SnPbSi (Cm)

SnPbSi was derived from SnGeSi (Cm; itself made from Si by substitution) by replacing Ge by Pb.

Method
Structure relaxed by PBE in the program GPAW. Relaxed separately: the machine-learned potential PET-OMat-S.

Computing times, on virtual CPUs of a shared server
Method | k-points | One run
PBE (GPAW) | 10×10×7 | 8.6 min on 8 CPUs
PET-OMat-S | n/a | under 1 s on 1 CPU
One run is the wall time to compute the 6-atom cell from scratch, at fixed geometry with those k-points, plus any analysis of its bands, orbitals and charges, which differs between methods.

The density of states is a broadened average over interpolated bands, and can be 20% or more from the value at the Fermi level itself.

Structure
Monoclinic, Cm (No. 8), with a = 14.876 Å, b = 4.472 Å, c = 6.451 Å, β = 115.2°
Si 2a (0.5108, 0, 0.247), 2a (0.6530, 0, 0.172)
Pb 2a (0.8253, 0, 0.559), 2a (0.1627, 0, 0.939)
Sn 2a (0.0031, 0, 0.467), 2a (0.3451, 0, 0.866)

Stability
At 0 K, PET-OMat-S finds no imaginary vibration in a supercell of 48 atoms. In PBE it is unstable against its elements.

Properties
Method | Formation energy (eV/atom) | Volume per atom (Å³) | Bulk modulus (GPa) | Density of states at E_F (states/eV per atom)
PBE | 0.227 | 32.37 | n/a | 0.13
PET-OMat-S | 0.247 | 32.52 | 39 | n/a

It has no band gap in PBE.